SnPbSi2 (R3m)

This crystal was built from GeSi3 (R3m; itself made from Si by substitution) by replacing Ge by Sn, then replacing 33.3% of the Si by Pb in an ordered pattern.

Method
Our DFT code relaxed the cell in PBEsol, with our DFT code's soft PAW datasets, plane waves to 420 eV, Gaussian smearing of 0.1 eV. A copy was also relaxed with the hybrid HSE06 (our DFT code) and the machine-learned potential PET-OMat-S.

Computing times, on virtual CPUs of a shared AMD EPYC server
Method | k-points | One run
PBEsol (our DFT code) | 10×10×10 | 1.8 min on 1 CPU
r2SCAN (our DFT code) | 10×10×10 | 1.7 min on 1 CPU
SCAN+rVV10 (VASP) | 10×10×10 | not given
HSE06 (our DFT code) | 10×10×10 | 86 s on 16 CPUs
PET-OMat-S | n/a | under 1 s on 1 CPU
One run is the wall time to compute the 8-atom cell from scratch, at fixed geometry with those k-points, plus any analysis of its bands, orbitals and charges, which differs between methods.

A machine-learned potential finds that this structure, once disturbed, distorts and gains at least 28 meV per atom. HSE06 tends to make a metal's bands too wide and its moments too large, so a GGA is often nearer to measurement. The density of states is a broadened average over interpolated bands, and can be 20% or more from the value at the Fermi level itself.

Structure
The crystal is trigonal (R3m). Its primitive cell in extended XYZ format, in Å:
8
Lattice="-4.2537 0 0 2.1268 -3.6838 0 2.1268 1.2279 14.3115" pbc="T T T"
Si 0 -2.456 11.635
Si 2.127 -1.228 12.244
Si 0 0 7.984
Si 0 0 5.649
Pb 0 -2.456 8.946
Pb -2.127 -1.228 1.895
Sn -2.127 -1.228 4.791
Sn 0 -2.456 0.524

Stability
At 0 K, PBEsol finds no imaginary vibration at the zone centre, though PET-OMat-S finds a vibration that is very soft or unstable. In PBEsol it is unstable against its elements.

Properties
Property | Method and value
Formation energy (eV/atom) | PBEsol gives 0.313, HSE06 gives 0.324, PET-OMat-S gives 0.313
Volume per atom (Å³) | PBEsol gives 28.03, HSE06 gives 28.19, PET-OMat-S gives 29.09
Bulk modulus (GPa) | PET-OMat-S gives 43
Density of states within 0.4 eV of E_F (states/eV per atom) | PBEsol gives 0.24, HSE06 gives 0.15
Shear modulus (GPa) | PET-OMat-S gives 13

It has no band gap in PBEsol. It has none in HSE06 either.